Pd5PtGe8 (P2/m)

Pd5PtGe8 was derived from Pt3Ge4 (R-3m) by replacing 83.3% of the Pt by Pd in an ordered pattern.

Method
The geometry is from PBEsol (VASP, 500 eV cutoff) under symmetry constraints. Values from the machine-learned potential MACE-MPA-0 follow a separate relaxation.

Computing times, on virtual CPUs of a shared Intel Xeon server
Method | k-points | One run
PBEsol (VASP) | 12×7×6 | 5.2 min on 16 CPUs
MACE-MPA-0 | n/a | under 1 s on 1 CPU
One run is the wall time to compute the 14-atom cell from scratch, at fixed geometry with those k-points, plus any analysis of its bands, orbitals and charges, which differs between methods.

The density of states is a broadened average over interpolated bands, and can be 20% or more from the value at the Fermi level itself.

Structure
The crystal is monoclinic (P2/m). Its primitive cell in extended XYZ format, in Å:
14
Lattice="3.9251 0 0 0 -6.8214 -0.007 0 2.2645 -8.9886" pbc="T T T"
Ge 0 -4.557 -3.721
Ge 1.963 -1.138 -3.708
Ge 0 0 -5.275
Ge 1.963 -3.419 -5.287
Ge 1.963 1.121 -7.73
Ge 0 -2.282 -7.741
Ge 1.963 -5.678 -1.265
Ge 0 -2.275 -1.254
Pd 0 0 0
Pd 0 -4.562 -6.332
Pd 1.963 -1.138 -6.3
Pd 0 0.005 -2.663
Pd 1.963 -3.418 -2.696
Pt 1.963 -3.411 -0.004

Properties
Property | PBEsol | MACE-MPA-0
Formation energy (eV/atom) | −0.344 | −0.308
Volume per atom (Å³) | 17.20 | 17.86
Density of states within 0.4 eV of E_F (states/eV per atom) | 0.36 | n/a

It has no band gap in PBEsol, and the states at the Fermi level are mainly Pd d and Ge p.

Stability
At 0 K, MACE-MPA-0 finds a vibration that is very soft or unstable.